Relaxed structures: SnTe3

In SnTe3, every Sn atom was replaced by Ti, Ge or Pb. Each began in the structure of SnTe3, and the atoms and the lattice relaxed within its symmetry.

SnTe3 (P4/mmm), relaxed in WC (GPAW):
{"group": "P4/mmm", "cell": {"a": 4.426, "c": 6.341}, "sites": [["Sn", "1a", 0, 0, 0], ["Te", "1b", 0, 0, 0.5], ["Te", "1c", 0.5, 0.5, 0], ["Te", "1d", 0.5, 0.5, 0.5]]}

TiTe3 (P4/mmm), spin-polarized, relaxed in SCAN (VASP):
{"group": "P4/mmm", "cell": {"a": 4.306, "c": 6.121}, "sites": [["Te", "1b", 0, 0, 0.5], ["Te", "1c", 0.5, 0.5, 0], ["Te", "1d", 0.5, 0.5, 0.5], ["Ti", "1a", 0, 0, 0]]}

TiTe3 (P4/mmm), spin-polarized, relaxed in MS-PBEl (VASP):
{"group": "P4/mmm", "cell": {"a": 4.312, "c": 6.131}, "sites": [["Te", "1b", 0, 0, 0.5], ["Te", "1c", 0.5, 0.5, 0], ["Te", "1d", 0.5, 0.5, 0.5], ["Ti", "1a", 0, 0, 0]]}

TiTe3 (P4/mmm), spin-polarized, relaxed in HSE06 (our DFT code):
{"group": "P4/mmm", "cell": {"a": 4.307, "c": 6.173}, "sites": [["Te", "1b", 0, 0, 0.5], ["Te", "1c", 0.5, 0.5, 0], ["Te", "1d", 0.5, 0.5, 0.5], ["Ti", "1a", 0, 0, 0]]}

TiTe3 (P4/mmm), spin-polarized, relaxed in LDA (CP2K):
{"group": "P4/mmm", "cell": {"a": 4.249, "c": 6.049}, "sites": [["Te", "1b", 0, 0, 0.5], ["Te", "1c", 0.5, 0.5, 0], ["Te", "1d", 0.5, 0.5, 0.5], ["Ti", "1a", 0, 0, 0]]}

GeTe3 (P4/mmm), unstable to distortion according to a learned potential, relaxed in HSE06 (our DFT code):
{"group": "P4/mmm", "cell": {"a": 4.348, "c": 6.233}, "sites": [["Ge", "1a", 0, 0, 0], ["Te", "1b", 0, 0, 0.5], ["Te", "1c", 0.5, 0.5, 0], ["Te", "1d", 0.5, 0.5, 0.5]]}

GeTe3 (P4/mmm), unstable to distortion according to a learned potential, relaxed in LDA (CP2K):
{"group": "P4/mmm", "cell": {"a": 4.333, "c": 6.151}, "sites": [["Ge", "1a", 0, 0, 0], ["Te", "1b", 0, 0, 0.5], ["Te", "1c", 0.5, 0.5, 0], ["Te", "1d", 0.5, 0.5, 0.5]]}

PbTe3 (P4/mmm), unstable to distortion according to a learned potential, relaxed in WC (GPAW):
{"group": "P4/mmm", "cell": {"a": 4.486, "c": 6.405}, "sites": [["Pb", "1a", 0, 0, 0], ["Te", "1b", 0, 0, 0.5], ["Te", "1c", 0.5, 0.5, 0], ["Te", "1d", 0.5, 0.5, 0.5]]}

PbTe3 (P4/mmm), unstable to distortion according to a learned potential, relaxed in HSE06 (our DFT code):
{"group": "P4/mmm", "cell": {"a": 4.522, "c": 6.49}, "sites": [["Pb", "1a", 0, 0, 0], ["Te", "1b", 0, 0, 0.5], ["Te", "1c", 0.5, 0.5, 0], ["Te", "1d", 0.5, 0.5, 0.5]]}

PbTe3 (P4/mmm), unstable to distortion according to a learned potential, relaxed in LDA (CP2K):
{"group": "P4/mmm", "cell": {"a": 4.466, "c": 6.376}, "sites": [["Pb", "1a", 0, 0, 0], ["Te", "1b", 0, 0, 0.5], ["Te", "1c", 0.5, 0.5, 0], ["Te", "1d", 0.5, 0.5, 0.5]]}

PbTe3 (P4/mmm), held on the lattice of SnTe3, relaxed in HSE06 (our DFT code):
{"group": "P4/mmm", "cell": {"a": 4.467, "c": 6.383}, "sites": [["Pb", "1a", 0, 0, 0], ["Te", "1b", 0, 0, 0.5], ["Te", "1c", 0.5, 0.5, 0], ["Te", "1d", 0.5, 0.5, 0.5]]}

PbTe3 (P4/mmm), held on the lattice of SnTe3, relaxed in LDA (CP2K):
{"group": "P4/mmm", "cell": {"a": 4.424, "c": 6.336}, "sites": [["Pb", "1a", 0, 0, 0], ["Te", "1b", 0, 0, 0.5], ["Te", "1c", 0.5, 0.5, 0], ["Te", "1d", 0.5, 0.5, 0.5]]}
